Relaxed structures: Ca3HfSnO7

In Ca3HfSnO7, every Ca atom was replaced by Zn, Sr or Ba. Each began in the structure of Ca3HfSnO7, and the atoms and the lattice relaxed within its symmetry.

Zn3HfSnO7 (I4mm), unstable to distortion according to a learned potential, relaxed in PBEsol (VASP):
{"group": "I4mm", "cell": {"a": 4.069, "c": 18.393}, "sites": [["Hf", "2a", 0, 0, 0.8901], ["O", "2a", 0, 0, 0.0011], ["O", "2a", 0, 0, 0.2166], ["O", "2a", 0, 0, 0.7814], ["O", "4b", 0, 0.5, 0.0987], ["O", "4b", 0, 0.5, 0.3796], ["Sn", "2a", 0, 0, 0.1106], ["Zn", "2a", 0, 0, 0.3203], ["Zn", "2a", 0, 0, 0.537], ["Zn", "2a", 0, 0, 0.6865]]}

Ba3HfSnO7 (I4mm), relaxed in r2SCAN (VASP):
{"group": "I4mm", "cell": {"a": 4.161, "c": 21.64}, "sites": [["Ba", "2a", 0, 0, 0.3136], ["Ba", "2a", 0, 0, 0.5011], ["Ba", "2a", 0, 0, 0.6848], ["Hf", "2a", 0, 0, 0.9035], ["O", "2a", 0, 0, 0.0009], ["O", "2a", 0, 0, 0.1919], ["O", "2a", 0, 0, 0.8084], ["O", "4b", 0, 0.5, 0.0954], ["O", "4b", 0, 0.5, 0.4044], ["Sn", "2a", 0, 0, 0.0964]]}

Ba3HfSnO7 (I4mm), relaxed in PBEsol (VASP):
{"group": "I4mm", "cell": {"a": 4.148, "c": 21.449}, "sites": [["Ba", "2a", 0, 0, 0.3138], ["Ba", "2a", 0, 0, 0.5011], ["Ba", "2a", 0, 0, 0.6847], ["Hf", "2a", 0, 0, 0.9031], ["O", "2a", 0, 0, 0.0007], ["O", "2a", 0, 0, 0.1932], ["O", "2a", 0, 0, 0.8073], ["O", "4b", 0, 0.5, 0.0955], ["O", "4b", 0, 0.5, 0.4041], ["Sn", "2a", 0, 0, 0.0969]]}

Sr3HfSnO7 (I4mm), held on the lattice of Ca3HfSnO7, relaxed in r2SCAN (VASP):
{"group": "I4mm", "cell": {"a": 4.047, "c": 19.974}, "sites": [["Hf", "2a", 0, 0, 0.9003], ["O", "2a", 0, 0, 0.0011], ["O", "2a", 0, 0, 0.2], ["O", "2a", 0, 0, 0.7995], ["O", "4b", 0, 0.5, 0.0968], ["O", "4b", 0, 0.5, 0.4026], ["Sn", "2a", 0, 0, 0.1002], ["Sr", "2a", 0, 0, 0.3148], ["Sr", "2a", 0, 0, 0.5012], ["Sr", "2a", 0, 0, 0.684]]}

Sr3HfSnO7 (I4mm), held on the lattice of Ca3HfSnO7, relaxed in PBEsol (VASP):
{"group": "I4mm", "cell": {"a": 4.048, "c": 19.852}, "sites": [["Hf", "2a", 0, 0, 0.9], ["O", "2a", 0, 0, 0.001], ["O", "2a", 0, 0, 0.201], ["O", "2a", 0, 0, 0.7989], ["O", "4b", 0, 0.5, 0.0968], ["O", "4b", 0, 0.5, 0.4024], ["Sn", "2a", 0, 0, 0.1007], ["Sr", "2a", 0, 0, 0.3153], ["Sr", "2a", 0, 0, 0.5013], ["Sr", "2a", 0, 0, 0.6836]]}
